Relaxed structures from a DFT study of As on N's site in Ta3N5 (Cmcm)

They can include metastable forms and reference structures, such as a clean host or a free molecule. Learned potentials proposed many of the starting structures, and made any amorphous part.

A periodic cell (AsN49Ta30, charge +3, atomic moments summing to 0.7 μB), relaxed in r2SCAN:
80
Lattice="0 -10.2616 0 0 0 10.2984 -9.6807 -5.1308 0" pbc="T T T"
Ta -9.621 -6.788 0.48
Ta -7.706 -11.666 0.606
Ta -3.866 -11.653 0.591
Ta -5.765 -6.5 0.608
Ta -1.933 -6.527 0.606
N -9.665 -12.411 0.721
N -5.798 -12.242 0.741
N -3.847 -7.121 0.742
N -1.948 -2.022 0.704
N -7.698 -7.099 0.765
N -7.741 -9.805 1.2
N -3.781 -9.788 1.211
N -5.786 -4.651 1.214
N -1.905 -4.67 1.202
As -1.251 -10.198 2.255
N -9.66 -7.627 2.543
N -7.702 -12.656 2.579
Ta -7.714 -8.272 2.575
Ta -3.876 -8.219 2.579
N -5.777 -7.577 2.568
N -1.943 -7.393 2.594
Ta -1.95 -3.157 2.565
Ta -5.774 -3.116 2.569
N -3.852 -2.437 2.56
Ta -9.654 -13.138 2.674
N -0.009 -9.746 3.794
N -7.68 -9.771 3.93
N -3.843 -9.771 3.915
N -5.789 -4.643 3.916
N -1.94 -4.629 3.931
N -9.659 -12.159 4.418
N -5.769 -12.233 4.385
N -7.735 -7.095 4.353
N -3.876 -7.099 4.397
N -1.917 -1.996 4.404
Ta -7.661 -11.606 4.547
Ta -3.844 -11.627 4.533
Ta -9.662 -6.563 4.535
Ta -5.8 -6.489 4.523
Ta -1.973 -6.458 4.542
Ta -9.671 -13.978 5.753
Ta -7.709 -8.883 5.769
Ta -3.866 -8.889 5.753
Ta -5.782 -3.764 5.754
Ta -1.932 -3.737 5.786
N -7.731 -13.414 5.887
N -5.799 -8.288 5.907
N -1.915 -8.28 5.891
N -9.652 -8.228 5.891
N -3.851 -3.161 5.915
N -9.638 -5.577 6.338
N -7.715 -10.728 6.379
N -3.85 -10.738 6.361
N -5.815 -5.611 6.363
N -1.957 -5.592 6.384
N -9.664 -13.003 7.688
N -5.781 -12.949 7.703
Ta -7.652 -12.274 7.694
Ta -3.837 -12.263 7.706
N -7.744 -7.814 7.727
N -3.869 -7.819 7.706
Ta -9.642 -7.089 7.673
Ta -5.799 -7.132 7.709
Ta -1.985 -7.13 7.697
N -1.889 -2.669 7.723
N -7.718 -10.771 9.056
N -3.885 -10.754 9.059
N -5.78 -5.626 9.068
N -1.933 -5.632 9.056
N -9.636 -5.583 9.206
Ta -9.678 -13.914 9.464
N -7.72 -13.437 9.509
N -9.656 -8.307 9.531
N -5.787 -8.31 9.524
N -1.934 -8.298 9.501
N -3.867 -3.181 9.504
Ta -7.67 -8.945 9.655
Ta -3.862 -8.91 9.658
Ta -5.797 -3.781 9.668
Ta -1.977 -3.794 9.651

A periodic cell (AsN49Ta30, charge +6), relaxed in r2SCAN:
80
Lattice="0 -10.2616 0 0 0 10.2984 -9.6807 -5.1308 0" pbc="T T T"
Ta -0.009 -1.728 0.484
Ta -7.782 -11.711 0.583
Ta -3.874 -11.628 0.587
Ta -1.961 -6.568 0.597
Ta -5.785 -6.53 0.594
N -5.848 -12.23 0.73
N -0.028 -7.437 0.727
N -7.72 -7.147 0.722
N -3.867 -7.128 0.723
N -1.973 -1.986 0.737
N -7.812 -9.845 1.182
N -3.883 -9.787 1.192
N -1.929 -4.696 1.193
N -5.777 -4.65 1.23
Ta -5.768 -13.287 2.491
Ta -7.747 -8.357 2.501
Ta -3.916 -8.265 2.538
Ta -1.967 -3.16 2.532
N -0.024 -2.487 2.545
N -3.889 -2.438 2.542
N -7.773 -12.602 2.588
N -5.823 -7.596 2.554
N -1.968 -7.512 2.584
Ta -0.053 -8.044 2.746
As -7.766 -5.239 3.021
N -9.548 -14.885 3.771
N -3.886 -9.754 3.913
N -6.223 -4.621 3.891
N -1.966 -4.617 3.932
N -7.723 -9.701 3.983
N -7.798 -6.825 4.14
N -1.99 -1.945 4.334
N -5.811 -12.251 4.364
N -3.897 -7.062 4.353
N -0.021 -7.03 4.412
Ta -7.689 -11.595 4.508
Ta -3.903 -11.602 4.511
Ta -2.011 -6.444 4.524
Ta -5.75 -6.556 4.611
Ta -0.142 -1.445 4.567
Ta -3.903 -8.898 5.749
Ta -7.778 -8.93 5.842
Ta -0.033 -8.8 5.828
N -9.679 -8.184 5.848
N -5.884 -8.21 5.832
Ta -5.828 -3.701 5.808
Ta -1.982 -3.743 5.779
N -7.773 -13.346 5.878
N -1.968 -8.28 5.864
N -3.886 -3.145 5.87
N -5.699 -5.569 6.345
N -0.08 -0.417 6.345
N -7.746 -10.719 6.395
N -3.934 -10.729 6.352
N -1.981 -5.582 6.367
N -5.803 -12.968 7.674
Ta -7.676 -12.261 7.709
Ta -3.848 -12.253 7.706
N -7.796 -7.786 7.726
N -3.934 -7.812 7.668
N -0.026 -7.822 7.66
Ta -5.837 -7.096 7.723
Ta -2.06 -7.114 7.682
N -1.911 -2.665 7.705
Ta -0.017 -1.911 7.685
N -3.89 -10.76 9.047
N -7.777 -10.777 9.053
N -5.833 -5.621 9.066
N -1.96 -5.649 9.054
N -0.014 -0.443 9.288
Ta -0.038 -8.775 9.404
N -7.745 -13.446 9.476
N -5.821 -8.303 9.494
N -1.978 -8.309 9.456
N -3.898 -3.181 9.494
N -0.021 -3.184 9.537
Ta -7.699 -8.939 9.64
Ta -3.894 -8.917 9.647
Ta -5.819 -3.785 9.668
Ta -2.027 -3.827 9.658

A periodic cell (AsN49Ta30, charge +5, atomic moments summing to 0.6 μB), relaxed in r2SCAN:
80
Lattice="0 -10.2616 0 0 0 10.2984 -9.6807 -5.1308 0" pbc="T T T"
Ta -0.114 -1.676 0.448
Ta -5.683 -6.587 0.504
Ta -7.758 -11.693 0.639
Ta -3.923 -11.627 0.624
Ta -1.905 -6.543 0.628
N -5.845 -12.282 0.745
N -2.004 -1.969 0.75
N -0.009 -7.386 0.755
N -3.827 -7.093 0.764
N -7.74 -6.891 0.846
N -7.8 -9.761 1.171
N -3.898 -9.773 1.209
N -6.159 -4.652 1.203
N -1.893 -4.671 1.21
As -7.837 -5.188 1.752
N -5.821 -7.589 2.547
N -0.019 -2.416 2.532
Ta -5.786 -13.292 2.646
N -7.753 -12.62 2.595
Ta -7.745 -8.298 2.615
Ta -3.902 -8.265 2.596
N -1.964 -7.524 2.605
Ta -1.964 -3.139 2.588
N -3.881 -2.433 2.567
Ta -0.05 -8.102 2.769
N -0.094 -9.745 3.845
N -7.74 -9.762 3.937
N -3.866 -9.77 3.929
N -5.804 -4.623 3.888
N -1.981 -4.631 3.934
N -5.803 -12.202 4.391
N -7.777 -7.095 4.371
N -3.918 -7.091 4.388
N -0.024 -7.032 4.406
N -1.943 -1.97 4.372
Ta -3.85 -11.608 4.545
Ta -5.832 -6.493 4.503
Ta -2.028 -6.464 4.542
Ta -0.033 -1.379 4.488
Ta -7.715 -11.593 4.551
Ta -7.758 -8.854 5.789
Ta -3.902 -8.885 5.767
Ta -0.036 -8.865 5.761
Ta -5.814 -3.753 5.753
Ta -1.963 -3.742 5.776
N -7.762 -13.402 5.883
N -5.835 -8.266 5.902
N -1.961 -8.272 5.9
N -3.882 -3.146 5.914
N -0.019 -3.098 5.906
N -5.866 -5.597 6.342
N -0.01 -0.444 6.348
N -7.748 -10.714 6.377
N -3.87 -10.734 6.375
N -1.997 -5.589 6.379
Ta -0.006 -1.95 7.641
N -5.811 -12.972 7.714
Ta -7.708 -12.262 7.664
Ta -3.84 -12.257 7.706
N -7.774 -7.788 7.729
N -3.919 -7.817 7.716
N -0.023 -7.827 7.678
Ta -5.829 -7.101 7.674
Ta -2.035 -7.123 7.686
N -1.927 -2.677 7.749
N -7.736 -10.767 9.048
N -3.928 -10.757 9.069
N -5.677 -5.593 9.063
N -1.928 -5.647 9.074
N -0.072 -0.438 9.22
Ta -0.032 -8.767 9.422
N -7.76 -13.381 9.488
N -1.971 -8.305 9.503
N -3.899 -3.181 9.544
Ta -7.719 -8.989 9.619
N -9.679 -8.304 9.558
N -5.836 -8.251 9.573
Ta -5.83 -3.716 9.562
Ta -3.879 -8.927 9.661
Ta -2.023 -3.828 9.659

A periodic cell (AsN49Ta30), relaxed in r2SCAN:
80
Lattice="0 -10.2616 0 0 0 10.2984 -9.6807 -5.1308 0" pbc="T T T"
Ta -3.828 -11.668 0.61
Ta -7.66 -11.592 0.581
Ta -1.929 -6.702 0.602
Ta -9.677 -6.493 0.616
Ta -5.808 -6.49 0.594
N -7.745 -7.094 0.72
N -3.886 -7.118 0.736
N -1.916 -2.047 0.748
N -5.776 -12.214 0.755
N -7.313 -9.704 1.145
N -9.612 -14.912 1.22
N -3.872 -9.82 1.2
N -1.875 -4.737 1.221
N -5.829 -4.64 1.211
As -0.133 -5.439 1.903
N -7.812 -12.634 2.476
Ta -7.709 -8.251 2.52
Ta -0.056 -8.265 2.536
Ta -5.831 -3.103 2.546
Ta -3.909 -8.3 2.552
N -1.997 -7.79 2.563
N -9.662 -7.475 2.577
N -5.83 -7.504 2.563
Ta -1.911 -3.139 2.583
N -3.866 -2.495 2.561
N -9.674 -14.909 3.924
N -7.713 -9.795 3.909
N -3.934 -9.826 3.915
N -5.846 -4.651 3.905
N -2.048 -4.686 3.934
N -5.836 -12.254 4.348
N -7.741 -7.123 4.392
N -3.884 -7.146 4.374
N -0.019 -7.122 4.444
N -1.943 -2.004 4.377
Ta -3.886 -11.665 4.519
Ta -7.775 -11.647 4.543
Ta -9.67 -6.517 4.497
Ta -5.812 -6.506 4.503
Ta -1.954 -6.54 4.559
Ta -7.737 -8.898 5.732
Ta -3.88 -8.926 5.748
Ta -5.823 -3.773 5.74
Ta -1.952 -3.787 5.749
Ta -0.004 -8.925 5.757
N -7.748 -13.428 5.919
N -5.803 -8.303 5.906
N -1.945 -8.337 5.905
N -3.889 -3.182 5.91
N -0.008 -3.186 5.898
N -7.744 -10.752 6.366
N -3.88 -10.782 6.362
N -5.785 -5.615 6.352
N -1.949 -5.65 6.369
N -0.008 -0.511 6.371
N -9.679 -13.001 7.73
N -5.825 -12.955 7.74
Ta -7.761 -12.272 7.72
Ta -3.875 -12.307 7.716
N -3.86 -7.852 7.707
N -7.733 -7.82 7.698
Ta -9.667 -7.184 7.7
Ta -1.926 -7.174 7.718
Ta -5.784 -7.148 7.688
N -1.941 -2.763 7.725
N -5.836 -5.597 9.048
N -3.858 -10.78 9.059
N -7.862 -10.731 9.056
N -1.885 -5.686 9.077
N -0.042 -0.521 9.064
N -9.666 -8.336 9.522
N -5.779 -8.261 9.489
N -1.923 -8.337 9.549
N -3.863 -3.222 9.537
Ta -9.676 -14.068 9.629
N -7.776 -13.367 9.59
Ta -1.919 -3.813 9.613
Ta -7.71 -8.873 9.652
Ta -3.894 -8.92 9.656
Ta -5.821 -3.762 9.662

A periodic cell (AsN49Ta30, charge +2), relaxed in r2SCAN:
80
Lattice="0 -10.2616 0 0 0 10.2984 -9.6807 -5.1308 0" pbc="T T T"
Ta -2.129 -6.618 0.514
Ta -3.814 -11.651 0.616
Ta -7.533 -11.509 0.575
Ta -5.865 -6.465 0.594
Ta -0.005 -1.387 0.649
N -7.763 -7.076 0.74
N -5.729 -12.232 0.764
N -3.954 -7.096 0.754
N -1.925 -2.061 0.756
N -7.256 -9.66 1.139
N -0.016 -9.708 1.149
N -3.885 -9.796 1.189
N -1.643 -4.732 1.199
N -5.865 -4.629 1.21
As -0.067 -5.754 1.786
N -7.84 -12.651 2.431
N -2.007 -7.787 2.546
Ta -3.918 -8.316 2.583
Ta -0.089 -8.346 2.633
Ta -7.684 -8.248 2.552
N -9.664 -7.547 2.558
N -5.824 -7.485 2.577
Ta -5.857 -3.115 2.56
Ta -1.944 -3.143 2.608
N -3.873 -2.511 2.573
N -7.744 -9.798 3.894
N -3.937 -9.834 3.921
N -1.992 -4.7 3.906
N -5.844 -4.65 3.915
N -9.631 -14.941 3.95
N -5.853 -12.252 4.35
N -3.875 -7.151 4.385
N -7.737 -7.124 4.398
N -1.942 -2.015 4.367
Ta -3.902 -11.68 4.521
Ta -7.784 -11.647 4.547
N -0.021 -7.172 4.484
Ta -1.948 -6.554 4.546
Ta -9.665 -6.546 4.53
Ta -5.801 -6.505 4.511
Ta -7.724 -8.899 5.728
Ta -5.824 -3.779 5.749
Ta -1.948 -3.785 5.742
Ta -9.678 -14.052 5.797
Ta -3.877 -8.937 5.755
N -7.747 -13.433 5.942
N -5.794 -8.301 5.914
N -1.947 -8.338 5.923
N -3.883 -3.188 5.904
N 0 -3.197 5.891
N -7.732 -10.752 6.353
N -3.878 -10.79 6.36
N -5.776 -5.616 6.362
N -1.932 -5.647 6.354
N -0.044 -0.531 6.372
N -5.824 -12.942 7.747
Ta -7.755 -12.254 7.725
Ta -3.882 -12.311 7.706
N -3.843 -7.873 7.731
N -7.723 -7.824 7.697
N -0.008 -7.839 7.72
Ta -9.661 -7.201 7.682
Ta -5.778 -7.147 7.688
Ta -1.941 -7.149 7.688
N -1.933 -2.784 7.723
N -7.844 -10.692 9.049
N -9.663 -5.65 9.037
N -5.853 -5.589 9.049
N -3.815 -10.774 9.052
N -2.101 -5.633 9.061
N -9.664 -8.252 9.543
N -5.772 -8.259 9.497
N -3.866 -3.195 9.547
Ta -9.648 -14.117 9.562
N -7.788 -13.33 9.607
Ta -3.901 -8.934 9.636
Ta -7.71 -8.835 9.635
N -1.874 -8.256 9.632
Ta -1.931 -3.756 9.611
Ta -5.824 -3.755 9.659

A periodic cell (AsN49Ta30, charge +4), relaxed in r2SCAN:
80
Lattice="0 -10.2616 0 0 0 10.2984 -9.6807 -5.1308 0" pbc="T T T"
Ta -7.558 -11.721 0.533
Ta -2.119 -6.6 0.531
Ta -3.793 -11.634 0.616
Ta -9.675 -6.529 0.636
Ta -5.88 -6.505 0.609
N -7.763 -7.175 0.746
N -3.934 -7.039 0.75
N -1.913 -2.043 0.748
N -5.746 -12.172 0.758
N -9.675 -14.84 1.134
N -8.081 -9.815 1.182
N -3.833 -9.773 1.186
N -1.624 -4.694 1.184
N -5.857 -4.643 1.19
As -0.004 -5.38 1.945
N -7.781 -12.751 2.453
N -1.902 -7.619 2.453
Ta -0.005 -8.382 2.642
Ta -3.868 -8.299 2.583
Ta -7.729 -8.221 2.619
N -5.809 -7.604 2.554
N -9.679 -7.463 2.572
Ta -5.825 -3.163 2.584
Ta -1.954 -3.097 2.614
N -3.868 -2.473 2.551
N -9.679 -14.934 3.937
N -7.652 -9.806 3.897
N -3.864 -9.812 3.912
N -5.8 -4.68 3.912
N -2.021 -4.676 3.897
N -5.83 -12.271 4.351
N -7.734 -7.128 4.381
N -3.853 -7.143 4.356
N -0.002 -7.135 4.404
N -1.947 -2.002 4.382
Ta -7.75 -11.665 4.548
Ta -3.901 -11.665 4.523
Ta -5.778 -6.53 4.523
Ta -1.935 -6.528 4.547
Ta -0.001 -1.411 4.538
Ta -7.722 -8.909 5.737
Ta -1.958 -3.778 5.737
Ta -3.863 -8.93 5.754
Ta 0 -8.904 5.799
Ta -5.816 -3.799 5.755
N -7.739 -13.433 5.909
N -9.679 -8.312 5.877
N -5.788 -8.311 5.911
N -1.936 -8.307 5.915
N -3.888 -3.182 5.907
N -7.772 -10.762 6.347
N -1.912 -5.633 6.349
N -3.895 -10.778 6.357
N -5.795 -5.648 6.359
N -0.005 -0.506 6.365
N -9.677 -12.966 7.713
N -5.829 -12.988 7.742
Ta -7.733 -12.259 7.694
Ta -3.892 -12.304 7.702
N -7.732 -7.879 7.709
N -3.846 -7.854 7.746
Ta -9.674 -7.194 7.67
Ta -5.775 -7.17 7.7
Ta -1.928 -7.126 7.692
N -1.944 -2.752 7.71
N -3.813 -10.765 9.049
N -7.615 -10.744 9.049
N -2.052 -5.615 9.049
N -0.005 -0.533 9.024
N -5.862 -5.63 9.052
Ta 0 -9.006 9.541
N -9.679 -8.251 9.511
N -7.805 -13.361 9.631
Ta -7.75 -8.876 9.573
Ta -3.886 -8.935 9.628
N -5.804 -8.318 9.556
N -1.874 -8.241 9.634
Ta -5.796 -3.8 9.642
Ta -1.931 -3.745 9.578
N -3.875 -3.185 9.557

A periodic cell (AsN49Ta30, charge +1, atomic moments summing to 0.6 μB), relaxed in r2SCAN:
80
Lattice="0 -10.2616 0 0 0 10.2984 -9.6807 -5.1308 0" pbc="T T T"
Ta -7.662 -11.676 0.591
Ta -3.829 -11.661 0.61
Ta -1.961 -6.683 0.563
Ta -9.673 -6.5 0.612
Ta -5.822 -6.509 0.603
N -5.785 -12.222 0.742
N -7.748 -7.118 0.732
N -3.883 -7.113 0.737
N -1.917 -2.042 0.742
N -9.649 -14.913 1.212
N -7.477 -9.764 1.181
N -3.859 -9.813 1.199
N -5.829 -4.655 1.208
N -1.919 -4.723 1.227
As -0.169 -5.251 1.938
N -7.799 -12.685 2.474
Ta -7.737 -8.234 2.55
N -1.949 -7.697 2.521
Ta -3.889 -8.294 2.555
Ta -0.031 -8.305 2.559
N -5.818 -7.554 2.557
N -9.668 -7.411 2.586
Ta -5.83 -3.126 2.557
Ta -1.925 -3.096 2.591
N -3.872 -2.471 2.552
N -9.67 -14.909 3.925
N -7.713 -9.795 3.916
N -3.896 -9.815 3.91
N -5.827 -4.661 3.906
N -2.055 -4.667 3.932
N -5.833 -12.259 4.345
N -7.735 -7.126 4.388
N -3.87 -7.142 4.361
N -0.008 -7.115 4.418
N -1.948 -1.994 4.382
Ta -3.894 -11.658 4.522
Ta -9.671 -6.519 4.512
Ta -5.799 -6.517 4.51
Ta -7.763 -11.642 4.554
Ta -1.946 -6.524 4.551
Ta -7.735 -8.9 5.743
Ta -3.871 -8.922 5.748
Ta -5.818 -3.785 5.745
Ta -9.679 -14.05 5.768
Ta -1.953 -3.779 5.75
N -7.742 -13.436 5.913
N -5.796 -8.305 5.901
N -1.937 -8.318 5.898
N -3.887 -3.175 5.909
N -0.004 -3.177 5.894
N -7.737 -10.758 6.368
N -3.887 -10.775 6.361
N -5.787 -5.629 6.355
N -1.941 -5.64 6.364
N -0.001 -0.504 6.374
N -9.677 -12.999 7.722
N -5.82 -12.97 7.736
Ta -7.748 -12.284 7.719
Ta -3.88 -12.304 7.713
N -3.857 -7.853 7.715
N -7.73 -7.841 7.705
Ta -9.659 -7.183 7.702
Ta -5.783 -7.16 7.698
Ta -1.918 -7.168 7.704
N -1.938 -2.75 7.727
N -7.835 -10.765 9.06
N -3.858 -10.778 9.059
N -1.875 -5.67 9.066
N -5.824 -5.621 9.053
N -0.02 -0.527 9.058
N -9.669 -8.339 9.521
N -5.791 -8.297 9.51
N -1.918 -8.321 9.543
N -3.866 -3.216 9.536
Ta -9.675 -14.075 9.619
N -7.77 -13.408 9.573
Ta -7.725 -8.912 9.646
Ta -3.89 -8.923 9.649
Ta -1.929 -3.797 9.597
Ta -5.815 -3.783 9.657

A periodic cell (AsN49Ta30, charge +3, atomic moments summing to 0.6 μB), relaxed in r2SCAN:
80
Lattice="0 -10.2616 0 0 0 10.2984 -9.6807 -5.1308 0" pbc="T T T"
Ta -2.051 -6.616 0.545
Ta -7.638 -11.746 0.565
Ta -3.817 -11.641 0.616
Ta -9.675 -6.513 0.621
Ta -5.858 -6.512 0.613
N -7.758 -7.154 0.744
N -3.9 -7.058 0.748
N -1.917 -2.03 0.743
N -5.783 -12.176 0.758
N -8.034 -9.805 1.186
N -3.836 -9.783 1.193
N -0.003 -9.737 1.165
N -5.842 -4.651 1.194
N -1.642 -4.687 1.182
As -9.679 -10.417 2.026
N -7.775 -12.755 2.474
N -1.909 -7.611 2.48
N -3.86 -2.473 2.546
Ta -3.869 -8.29 2.575
Ta -0.009 -8.341 2.607
Ta -7.75 -8.205 2.609
N -5.812 -7.599 2.553
N -9.677 -7.41 2.575
Ta -5.821 -3.153 2.576
Ta -1.932 -3.086 2.602
N -7.658 -9.801 3.902
N -3.863 -9.809 3.91
N 0 -9.779 3.93
N -5.798 -4.675 3.911
N -2.027 -4.673 3.9
N -5.82 -12.266 4.348
N -9.679 -12.244 4.405
N -7.736 -7.121 4.383
N -3.859 -7.14 4.357
N -1.942 -1.994 4.379
Ta -3.891 -11.657 4.522
Ta -5.783 -6.525 4.524
Ta 0 -1.384 4.532
Ta -7.742 -11.657 4.56
Ta -1.94 -6.525 4.551
Ta -7.725 -8.906 5.742
Ta -1.953 -3.777 5.739
Ta -9.678 -14.03 5.787
Ta -3.866 -8.923 5.753
Ta -5.811 -3.795 5.753
N -7.735 -13.432 5.906
N -9.678 -8.301 5.882
N -5.791 -8.308 5.905
N -1.936 -8.304 5.909
N -3.882 -3.18 5.905
N -7.755 -10.759 6.356
N -3.888 -10.775 6.356
N -5.796 -5.642 6.361
N -1.919 -5.629 6.355
N 0 -0.493 6.369
N -9.676 -12.971 7.717
N -5.817 -12.983 7.735
Ta -7.732 -12.274 7.708
Ta -3.885 -12.301 7.705
N -7.733 -7.874 7.709
N -3.856 -7.856 7.735
Ta -9.67 -7.183 7.68
Ta -5.779 -7.169 7.706
Ta -1.925 -7.142 7.698
N -1.939 -2.746 7.713
N -0.002 -0.515 9.035
N -7.696 -10.763 9.057
N -3.837 -10.769 9.053
N -5.838 -5.633 9.056
N -1.997 -5.63 9.05
N -9.676 -8.27 9.503
N -7.777 -13.397 9.589
Ta -0.001 -8.97 9.581
Ta -7.756 -8.895 9.587
Ta -3.886 -8.934 9.636
N -5.809 -8.32 9.55
N -1.9 -8.264 9.592
Ta -5.799 -3.798 9.646
Ta -1.93 -3.76 9.585
N -3.87 -3.19 9.552

A periodic cell (AsN49Ta30, charge +6), relaxed in r2SCAN:
80
Lattice="0 -10.2616 0 0 0 10.2984 -9.6807 -5.1308 0" pbc="T T T"
Ta -7.511 -11.742 0.556
Ta -3.772 -11.613 0.594
Ta -2.168 -6.614 0.553
Ta -9.677 -6.542 0.617
Ta -5.904 -6.485 0.59
N -5.727 -12.137 0.741
N -3.953 -7.006 0.744
N -7.77 -7.174 0.777
N -1.91 -2.045 0.779
N -9.673 -14.849 1.108
N -8.154 -9.821 1.167
N -3.818 -9.757 1.17
N -1.511 -4.694 1.168
N -5.863 -4.627 1.173
As -9.675 -10.269 2.158
N -7.854 -12.74 2.364
N -1.829 -7.612 2.37
N -5.765 -7.622 2.548
N -3.918 -2.483 2.546
Ta -3.859 -8.309 2.584
Ta -7.683 -8.201 2.638
Ta -5.836 -3.171 2.587
Ta -2.012 -3.075 2.635
N -0.003 -2.477 2.582
Ta -0.007 -8.468 2.667
N -7.77 -9.817 3.869
N -3.863 -9.807 3.909
N -5.805 -4.674 3.908
N -1.903 -4.687 3.866
N -0.013 -9.855 3.955
N -5.87 -12.262 4.329
N -3.813 -7.129 4.33
N -9.679 -12.301 4.396
N -7.714 -7.12 4.365
N -1.97 -1.995 4.363
Ta -3.935 -11.658 4.527
Ta -5.746 -6.527 4.524
Ta -7.772 -11.666 4.588
Ta -1.911 -6.54 4.582
Ta -0.002 -1.452 4.56
Ta -9.68 -14.05 5.821
Ta -7.713 -8.895 5.764
Ta -3.849 -8.934 5.758
Ta -5.83 -3.801 5.758
Ta -1.964 -3.765 5.758
N -7.748 -13.435 5.923
N -9.678 -8.323 5.858
N -5.778 -8.305 5.889
N -1.929 -8.303 5.925
N -3.896 -3.175 5.887
N -1.933 -5.624 6.347
N -7.742 -10.753 6.351
N -3.907 -10.777 6.354
N -9.678 -5.66 6.363
N -5.781 -5.647 6.352
N -9.678 -12.978 7.718
N -5.83 -12.98 7.741
Ta -7.731 -12.25 7.717
Ta -3.894 -12.305 7.697
N -7.731 -7.904 7.693
N -3.843 -7.848 7.744
Ta -9.676 -7.209 7.665
Ta -5.773 -7.171 7.693
Ta -1.928 -7.115 7.712
N -1.942 -2.773 7.694
N -3.796 -10.76 9.039
N -5.884 -5.627 9.04
N -0.019 -0.557 9.016
N -7.644 -10.739 9.059
N -2.041 -5.608 9.06
Ta 0 -9.03 9.517
N -9.678 -8.228 9.513
N -7.812 -13.35 9.642
Ta -7.757 -8.88 9.584
Ta -3.893 -8.929 9.61
N -5.809 -8.31 9.554
Ta -5.79 -3.797 9.623
Ta -1.924 -3.748 9.586
N -3.869 -3.177 9.553
N -1.865 -8.221 9.651

A periodic cell (AsN49Ta30, charge +5, atomic moments summing to 0.6 μB), relaxed in r2SCAN:
80
Lattice="0 -10.2616 0 0 0 10.2984 -9.6807 -5.1308 0" pbc="T T T"
Ta -7.528 -11.734 0.55
Ta -2.148 -6.609 0.549
Ta -3.779 -11.621 0.605
Ta -9.676 -6.527 0.632
Ta -5.895 -6.491 0.6
N -5.733 -12.155 0.746
N -3.945 -7.019 0.743
N -7.767 -7.172 0.754
N -1.91 -2.039 0.757
N -9.673 -14.834 1.12
N -8.117 -9.81 1.176
N -3.83 -9.762 1.177
N -1.569 -4.683 1.179
N -5.855 -4.633 1.184
As -9.68 -10.44 1.998
N -7.801 -12.748 2.419
N -1.879 -7.62 2.417
N -5.793 -7.609 2.548
N -3.886 -2.471 2.547
Ta -3.868 -8.306 2.586
Ta -7.717 -8.205 2.625
Ta -5.825 -3.168 2.59
Ta -1.972 -3.077 2.622
N -0.001 -2.369 2.574
Ta -0.005 -8.419 2.66
N -7.72 -9.809 3.881
N -3.864 -9.808 3.911
N -0.003 -9.821 3.945
N -5.799 -4.676 3.913
N -1.95 -4.679 3.879
N -5.845 -12.264 4.344
N -3.836 -7.133 4.345
N -7.726 -7.122 4.374
N 0 -7.145 4.395
N -1.955 -1.996 4.375
Ta -3.914 -11.66 4.525
Ta -5.765 -6.529 4.523
Ta 0 -1.424 4.548
Ta -7.756 -11.664 4.562
Ta -1.926 -6.532 4.562
Ta -7.718 -8.9 5.747
Ta -1.957 -3.768 5.745
Ta -9.679 -14.038 5.811
Ta -3.854 -8.93 5.756
Ta -5.822 -3.795 5.759
N -7.744 -13.431 5.916
N -9.677 -8.31 5.868
N -5.783 -8.308 5.9
N -1.931 -8.301 5.918
N -3.889 -3.177 5.898
N -7.756 -10.754 6.348
N -1.923 -5.624 6.347
N -3.898 -10.776 6.356
N -5.792 -5.644 6.354
N -0.003 -0.51 6.365
N -9.676 -12.965 7.715
N -5.829 -12.982 7.742
Ta -3.891 -12.302 7.699
Ta -7.73 -12.248 7.703
N -7.733 -7.887 7.702
N -3.844 -7.847 7.744
Ta -9.675 -7.195 7.67
Ta -5.775 -7.167 7.694
Ta -1.929 -7.115 7.701
N -1.941 -2.759 7.702
N -3.804 -10.76 9.044
N -5.874 -5.627 9.044
N -0.01 -0.539 9.02
N -7.628 -10.74 9.06
N -2.042 -5.61 9.06
Ta 0.001 -9.013 9.526
N -9.678 -8.235 9.512
N -7.806 -13.353 9.638
Ta -7.753 -8.871 9.572
Ta -3.89 -8.931 9.617
N -5.805 -8.309 9.553
N -1.871 -8.228 9.644
Ta -5.792 -3.799 9.634
Ta -1.927 -3.741 9.578
N -3.872 -3.178 9.553
